Relaxed structures: BaMgZn2Ga2

One point defect at a time was put into BaMgZn2Ga2: Ga vacancy; Ba vacancy. The perfect cell has 24 atoms. Its lattice was held, and the atoms relaxed.

A neutral Ga vacancy in BaMgZn2Ga2 (P-3m1), 24-atom cell, relaxed in r2SCAN:
{"group": "P3m1", "cell": {"a": 8.802, "c": 7.909}, "sites": [["Ba", "1a", 0, 0, 0.9993], ["Ba", "3d", 0.0003, 0.5001, 0.9991], ["Ga", "1c", "2/3", "1/3", 0.6925], ["Ga", "3d", 0.1681, 0.3363, 0.6933], ["Ga", "3d", 0.3354, 0.1677, 0.3005], ["Mg", "1a", 0, 0, 0.5061], ["Mg", "3d", 0.0073, 0.5036, 0.4978], ["Zn", "1b", "1/3", "2/3", 0.6828], ["Zn", "1c", "2/3", "1/3", 0.3284], ["Zn", "3d", 0.163, 0.326, 0.3309], ["Zn", "3d", 0.3327, 0.1664, 0.6758]]}

A neutral Ga vacancy in BaMgZn2Ga2 (P-3m1), 24-atom cell, relaxed in PBEsol:
{"group": "P3m1", "cell": {"a": 8.764, "c": 7.768}, "sites": [["Ba", "1b", "1/3", "2/3", 0.999], ["Ba", "3d", 0.3347, 0.1674, 0.9992], ["Ga", "1a", 0, 0, 0.6957], ["Ga", "3d", 0.166, 0.332, 0.2971], ["Ga", "3d", 0.501, 0.0021, 0.6968], ["Mg", "1b", "1/3", "2/3", 0.5041], ["Mg", "3d", 0.3403, 0.1701, 0.4975], ["Zn", "1a", 0, 0, 0.3243], ["Zn", "1c", "2/3", "1/3", 0.6844], ["Zn", "3d", 0.0037, 0.5018, 0.3276], ["Zn", "3d", 0.1668, 0.3337, 0.6799]]}

A neutral Ba vacancy in BaMgZn2Ga2 (P-3m1), 24-atom cell, relaxed in r2SCAN:
{"group": "P-3m1", "cell": {"a": 8.802, "c": 7.909}, "sites": [["Ba", "3e", 0, 0.5, 0], ["Ga", "2d", "1/3", "2/3", 0.3001], ["Ga", "6i", 0.1647, 0.3293, 0.6944], ["Mg", "1b", 0, 0, 0.5], ["Mg", "3f", 0, 0.5, 0.5], ["Zn", "2d", "1/3", "2/3", 0.682], ["Zn", "6i", 0.166, 0.332, 0.3238]]}

A neutral Ba vacancy in BaMgZn2Ga2 (P-3m1), 24-atom cell, relaxed in PBEsol:
{"group": "P-3m1", "cell": {"a": 8.764, "c": 7.768}, "sites": [["Ba", "3e", 0, 0.5, 0], ["Ga", "2d", "1/3", "2/3", 0.299], ["Ga", "6i", 0.1646, 0.3293, 0.6986], ["Mg", "1b", 0, 0, 0.5], ["Mg", "3f", 0, 0.5, 0.5], ["Zn", "2d", "1/3", "2/3", 0.6844], ["Zn", "6i", 0.1662, 0.3323, 0.3212]]}
